Relaxed structures: SrGeN2

One point defect at a time was put into SrGeN2: N vacancy (3-fold site); Sr vacancy; Ge interstitial. The perfect cell has 32 atoms. Its lattice was held, and the atoms relaxed.

SrGeN2 (P21/c), relaxed in PBEsol:
{"group": "P2_1/c", "cell": {"a": 5.914, "b": 7.764, "c": 5.605, "beta": 110.92}, "sites": [["Ge", "4e", 0.3977, 0.6447, 0.4073], ["N", "4e", 0.2716, 0.0813, 0.9251], ["N", "4e", 0.2895, 0.6803, 0.0585], ["Sr", "4e", 0.1523, 0.0966, 0.324]]}

SrGeN2 (P21/c), relaxed in r2SCAN:
{"group": "P2_1/c", "cell": {"a": 5.959, "b": 7.807, "c": 5.612, "beta": 111.27}, "sites": [["Ge", "4e", 0.3989, 0.6441, 0.408], ["N", "4e", 0.2733, 0.0797, 0.9239], ["N", "4e", 0.2947, 0.6823, 0.0607], ["Sr", "4e", 0.1541, 0.0956, 0.3255]]}

A neutral N vacancy (3-fold site) in SrGeN2 (P21/c), 32-atom cell, spin-polarized, relaxed in HSE06:
31
Lattice="3.9549 0 5.234 0 7.758 0 -7.9995 0 5.2509" pbc="T T T"
Sr -1.394 4.553 0.947
Sr 0.276 0.708 1.685
N 0.808 3.244 2.196
N -2.591 1.504 2.332
N 0.709 6.374 2.966
N -2.793 4.5 3.062
Ge -3.6 2.784 3.159
Sr -2.361 7.06 3.514
Sr -0.721 3.104 4.252
Sr -6.698 3.175 4.428
Ge -5.469 6.552 4.656
N -6.249 0.595 4.806
Ge 0.548 6.632 4.78
N -0.246 0.603 4.925
N 2.318 2.423 4.897
N -3.748 2.479 4.961
N -0.23 5.17 5.536
N -3.851 7.113 5.6
Ge -4.648 1.06 5.703
N 2.155 7.133 5.683
Ge 1.378 1.116 5.767
Sr -3.249 4.644 6.185
Sr -1.849 0.823 6.946
Ge -6.401 5.016 7.343
Ge -0.411 5.009 7.353
N -4.728 1.38 7.509
N -1.265 3.313 7.55
N -1.175 6.496 8.042
Ge -5.586 2.749 8.342
N -4.783 4.475 8.305
Sr -4.421 7.066 8.787

A neutral N vacancy (3-fold site) in SrGeN2 (P21/c), 32-atom cell, spin-polarized, relaxed in PBEsol:
31
Lattice="3.9163 0 5.2321 0 7.7638 0 -7.9109 0 5.2411" pbc="T T T"
Sr -1.368 4.581 0.953
Sr 0.252 0.717 1.687
N 0.787 3.245 2.149
N -2.535 1.485 2.338
N 0.669 6.388 2.943
N -2.738 4.506 3.078
Ge -3.555 2.776 3.156
Sr -2.328 7.056 3.522
Sr -0.698 3.104 4.236
Sr -6.646 3.149 4.421
Ge -5.415 6.534 4.667
N -6.206 0.59 4.8
Ge 0.539 6.634 4.771
N -0.269 0.61 4.906
N 2.285 2.466 4.898
N -3.698 2.49 4.971
N -0.237 5.158 5.527
N -3.788 7.106 5.619
Ge -4.597 1.055 5.701
N 2.156 7.139 5.675
Ge 1.363 1.125 5.754
Sr -3.188 4.649 6.174
Sr -1.831 0.832 6.943
Ge -6.321 5.038 7.304
Ge -0.402 5.015 7.356
N -4.644 1.368 7.521
N -1.266 3.307 7.537
N -1.165 6.516 8.037
Ge -5.522 2.758 8.318
N -4.706 4.492 8.3
Sr -4.348 7.052 8.77

A neutral N vacancy (3-fold site) in SrGeN2 (P21/c), 32-atom cell, spin-polarized, relaxed in r2SCAN:
31
Lattice="3.9367 0 5.2196 0 7.8074 0 -7.981 0 5.2504" pbc="T T T"
Sr -1.375 4.585 0.947
Sr 0.273 0.72 1.683
N 0.79 3.27 2.184
N -2.586 1.506 2.337
N 0.718 6.42 2.955
N -2.781 4.524 3.074
Ge -3.594 2.8 3.151
Sr -2.34 7.096 3.51
Sr -0.729 3.113 4.262
Sr -6.688 3.194 4.426
Ge -5.466 6.597 4.657
N -6.241 0.607 4.778
Ge 0.547 6.672 4.773
N -0.261 0.597 4.904
N 2.3 2.437 4.892
N -3.749 2.504 4.959
N -0.237 5.204 5.519
N -3.842 7.169 5.605
Ge -4.643 1.072 5.689
N 2.15 7.182 5.689
Ge 1.363 1.119 5.753
Sr -3.24 4.686 6.17
Sr -1.856 0.829 6.95
Ge -6.381 5.047 7.335
Ge -0.415 5.038 7.34
N -4.732 1.388 7.5
N -1.275 3.334 7.513
N -1.189 6.526 8.025
Ge -5.583 2.767 8.333
N -4.769 4.496 8.319
Sr -4.419 7.107 8.765

A neutral Sr vacancy in SrGeN2 (P21/c), 32-atom cell, spin-polarized, relaxed in HSE06:
31
Lattice="3.9549 0 5.234 0 7.758 0 -7.9995 0 5.2509" pbc="T T T"
Sr -1.421 4.576 0.945
N 0.806 3.326 2.036
N -2.851 1.453 2.218
N 0.325 6.035 3.008
N -2.801 4.509 3.084
Ge -3.605 2.785 3.194
Sr -2.174 7.158 3.378
Sr -0.632 3.014 4.123
Ge -5.293 6.64 4.749
N -6.043 0.689 4.84
N 2.102 2.514 4.785
Ge 0.439 6.574 4.833
N -0.283 0.536 4.862
N -3.477 2.394 4.986
N -6.457 5.481 5.506
N -0.372 5.142 5.627
N -3.737 7.121 5.644
N 2.075 7.072 5.567
Ge 1.397 1.085 5.679
Ge -4.445 1.113 5.831
Sr -3.123 4.614 6.151
Sr -1.65 0.847 6.928
Ge -6.421 5.033 7.276
Ge -0.456 5.003 7.468
N -4.551 1.436 7.614
N -1.323 3.34 7.751
Ge -5.656 2.753 8.233
N -4.848 4.54 8.164
N -1.309 6.457 8.176
Sr -4.219 7.002 8.949
Sr -2.968 3.137 9.706

A neutral Sr vacancy in SrGeN2 (P21/c), 32-atom cell, spin-polarized, relaxed in PBEsol:
31
Lattice="3.9163 0 5.2321 0 7.7638 0 -7.9109 0 5.2411" pbc="T T T"
Sr -1.327 4.626 0.927
N 0.78 3.334 2.046
N -2.9 1.398 2.205
N 0.268 6.051 2.983
N -2.723 4.503 3.055
Ge -3.545 2.778 3.212
Sr -2.151 7.135 3.383
Sr -0.626 3.055 4.155
N -5.948 0.707 4.722
Ge -5.26 6.684 4.746
N -0.298 0.531 4.843
N 2.103 2.523 4.806
Ge 0.437 6.545 4.786
N -3.335 2.414 5.002
N -6.372 5.436 5.495
N -0.402 5.132 5.607
N -3.667 7.128 5.645
N 2.065 7.059 5.567
Ge 1.388 1.069 5.664
Ge -4.425 1.132 5.766
Sr -3.124 4.657 6.187
Sr -1.684 0.838 6.971
Ge -6.356 5.081 7.298
Ge -0.426 5 7.447
N -4.462 1.463 7.584
N -1.306 3.334 7.744
Ge -5.581 2.765 8.223
N -4.787 4.568 8.217
N -1.35 6.406 8.154
Sr -4.141 7.053 8.95
Sr -2.923 3.066 9.724

A neutral Sr vacancy in SrGeN2 (P21/c), 32-atom cell, spin-polarized, relaxed in r2SCAN:
31
Lattice="3.9367 0 5.2196 0 7.8074 0 -7.981 0 5.2504" pbc="T T T"
Sr -1.382 4.625 0.931
N 0.8 3.359 2.033
N -2.853 1.446 2.224
N 0.32 6.078 3
N -2.784 4.522 3.08
Ge -3.605 2.797 3.177
Sr -2.165 7.182 3.359
Sr -0.647 3.043 4.129
N -0.29 0.54 4.841
N -6.041 0.672 4.815
N 2.095 2.533 4.789
Ge 0.439 6.618 4.815
Ge -5.278 6.688 4.752
N -3.513 2.427 4.978
N -6.432 5.506 5.511
N -0.385 5.188 5.606
N 2.07 7.122 5.573
Ge 1.392 1.092 5.669
N -3.721 7.179 5.659
Ge -4.465 1.122 5.816
Sr -3.136 4.652 6.143
Sr -1.672 0.835 6.921
Ge -6.402 5.078 7.294
Ge -0.456 5.029 7.446
N -4.549 1.453 7.606
N -1.333 3.358 7.693
Ge -5.646 2.774 8.233
N -4.832 4.568 8.194
N -1.312 6.48 8.161
Sr -4.214 7.058 8.931
Sr -2.946 3.14 9.695

A neutral Ge interstitial in SrGeN2 (P21/c), 32-atom cell, relaxed in HSE06:
33
Lattice="3.9549 0 5.234 0 7.758 0 -7.9995 0 5.2509" pbc="T T T"
Sr 0.078 0.008 1.192
N 0.6 3.278 1.92
N -2.623 1.447 2.168
Ge 1.347 4.957 2.164
Ge 1.471 1.799 2.733
N 0.145 6.058 3.011
Ge -3.445 2.763 3.126
N -2.722 4.526 3.111
Sr -2.328 7.169 3.627
Sr -0.701 3.249 4.198
N 1.839 2.516 4.516
Ge 0.355 6.587 4.749
N -5.986 0.757 4.847
N -3.332 2.39 4.935
Ge -5.424 6.715 4.852
N -0.443 0.529 5.023
Sr -5.936 3.365 4.984
N 2.032 7.143 5.31
Ge 1.24 1.104 5.603
Ge -4.377 1.12 5.737
N -0.343 5.208 5.723
N -6.689 5.673 5.653
N -3.798 7.089 5.811
Sr 2.528 4.509 6.075
Sr -2.976 4.626 6.268
Sr -1.682 0.891 7.167
N -4.601 1.769 7.458
Ge -0.374 5.018 7.533
N -1.173 3.308 7.721
N -4.939 4.751 8.015
N -1.297 6.382 8.297
Sr -4.337 7.045 8.528
Ge -4.418 3.133 8.809

A neutral Ge interstitial in SrGeN2 (P21/c), 32-atom cell, relaxed in PBEsol:
33
Lattice="3.9163 0 5.2321 0 7.7638 0 -7.9109 0 5.2411" pbc="T T T"
Sr 0.065 0.055 1.195
N 0.583 3.254 1.918
N -2.583 1.429 2.181
Ge 1.314 4.962 2.153
Ge 1.49 1.779 2.76
N 0.115 6.085 2.989
Ge -3.409 2.764 3.126
N -2.682 4.542 3.137
Sr -2.314 7.165 3.614
Sr -0.69 3.218 4.19
N 1.833 2.544 4.538
Ge 0.341 6.588 4.743
N -5.939 0.771 4.838
Ge -5.384 6.712 4.842
N -3.267 2.399 4.944
N -0.465 0.538 5.01
Sr -5.843 3.369 5.017
N 2.024 7.138 5.307
Ge 1.229 1.109 5.602
N -6.687 5.671 5.611
Ge -4.314 1.107 5.73
N -0.33 5.18 5.709
N -3.746 7.069 5.803
Sr 2.5 4.529 6.066
Sr -2.923 4.643 6.221
Sr -1.681 0.922 7.169
N -4.473 1.734 7.48
Ge -0.375 5.032 7.535
N -1.187 3.315 7.723
N -4.86 4.753 7.94
N -1.309 6.419 8.264
Sr -4.259 7.024 8.526
Ge -4.309 3.161 8.788

A neutral Ge interstitial in SrGeN2 (P21/c), 32-atom cell, relaxed in r2SCAN:
33
Lattice="3.9367 0 5.2196 0 7.8074 0 -7.981 0 5.2504" pbc="T T T"
Sr 0.079 0.032 1.188
N 0.591 3.31 1.921
N -2.593 1.461 2.173
Ge 1.336 4.996 2.169
Ge 1.463 1.821 2.731
N 0.141 6.118 3.003
Ge -3.436 2.777 3.116
N -2.717 4.554 3.135
Sr -2.33 7.207 3.604
Sr -0.711 3.238 4.211
N 1.84 2.529 4.517
N -5.981 0.754 4.815
Ge 0.34 6.629 4.751
Ge -5.418 6.751 4.845
N -3.321 2.399 4.929
N -0.458 0.53 5.019
Sr -5.904 3.4 4.995
N 2.017 7.18 5.317
Ge 1.232 1.107 5.595
N -6.689 5.711 5.647
Ge -4.373 1.12 5.713
N -0.343 5.232 5.71
N -3.79 7.135 5.808
Sr 2.513 4.548 6.052
Sr -2.973 4.669 6.242
Sr -1.714 0.904 7.164
N -4.589 1.78 7.439
Ge -0.382 5.044 7.524
N -1.181 3.324 7.687
N -4.925 4.779 8.012
N -1.318 6.414 8.271
Sr -4.333 7.09 8.523
Ge -4.389 3.151 8.788
